Relaxed structures: Sn2Ge5Si

In Sn2Ge5Si, a fraction x of the Si atoms was replaced by C. Every composition used one cell of 16 atoms with 2 of these sites, and the atoms and the lattice relaxed.

Sn2Ge5Si (Pm), relaxed in AM05 (SIESTA):
{"group": "Pm", "cell": {"a": 7.247, "b": 4.17, "c": 13.685, "beta": 90.09}, "sites": [["Ge", "1a", 0.3201, 0, 0.3422], ["Ge", "1a", 0.3283, 0, 0.1571], ["Ge", "1a", 0.6802, 0, 0.8349], ["Ge", "1a", 0.9832, 0, 0.9161], ["Ge", "1a", 0.9833, 0, 0.5817], ["Ge", "1a", 0.9934, 0, 0.0976], ["Ge", "1a", 0.9958, 0, 0.4007], ["Ge", "1b", 0.5023, 0.5, 0.104], ["Ge", "1b", 0.834, 0.5, 0.1587], ["Ge", "1b", 0.844, 0.5, 0.3399], ["Si", "1a", 0.6721, 0, 0.6533], ["Si", "1b", 0.5218, 0.5, 0.5997], ["Sn", "1b", 0.1535, 0.5, 0.8491], ["Sn", "1b", 0.1694, 0.5, 0.6455], ["Sn", "1b", 0.5036, 0.5, 0.409], ["Sn", "1b", 0.5149, 0.5, 0.9105]]}

Sn4Ge10SiC (Pm), unstable to distortion according to a learned potential, relaxed in AM05 (SIESTA):
{"group": "Pm", "cell": {"a": 7.082, "b": 4.068, "c": 13.473, "beta": 90.44}, "sites": [["C", "1b", 0.5231, 0.5, 0.5984], ["Ge", "1a", 0.0048, 0, 0.4046], ["Ge", "1a", 0.3283, 0, 0.1626], ["Ge", "1a", 0.3324, 0, 0.3506], ["Ge", "1a", 0.6665, 0, 0.8222], ["Ge", "1a", 0.9743, 0, 0.9101], ["Ge", "1a", 0.9798, 0, 0.5847], ["Ge", "1a", 0.9908, 0, 0.096], ["Ge", "1b", 0.5003, 0.5, 0.1055], ["Ge", "1b", 0.8319, 0.5, 0.1622], ["Ge", "1b", 0.846, 0.5, 0.345], ["Si", "1a", 0.6349, 0, 0.6371], ["Sn", "1b", 0.1549, 0.5, 0.8417], ["Sn", "1b", 0.2035, 0.5, 0.6371], ["Sn", "1b", 0.5129, 0.5, 0.4306], ["Sn", "1b", 0.5156, 0.5, 0.9114]]}

Sn2Ge5C (Pm), unstable to distortion according to a learned potential, relaxed in AM05 (SIESTA):
{"group": "Pm", "cell": {"a": 6.952, "b": 4.07, "c": 13.213, "beta": 90.01}, "sites": [["C", "1a", 0.6616, 0, 0.6426], ["C", "1b", 0.5454, 0.5, 0.6073], ["Ge", "1a", 0.3261, 0, 0.1617], ["Ge", "1a", 0.3335, 0, 0.3563], ["Ge", "1a", 0.6613, 0, 0.7976], ["Ge", "1a", 0.9508, 0, 0.5945], ["Ge", "1a", 0.9592, 0, 0.9063], ["Ge", "1a", 0.9857, 0, 0.0939], ["Ge", "1a", 0.9969, 0, 0.4109], ["Ge", "1b", 0.4998, 0.5, 0.1004], ["Ge", "1b", 0.8304, 0.5, 0.1613], ["Ge", "1b", 0.8471, 0.5, 0.345], ["Sn", "1b", 0.1505, 0.5, 0.8444], ["Sn", "1b", 0.2081, 0.5, 0.6385], ["Sn", "1b", 0.5177, 0.5, 0.4389], ["Sn", "1b", 0.5257, 0.5, 0.9001]]}
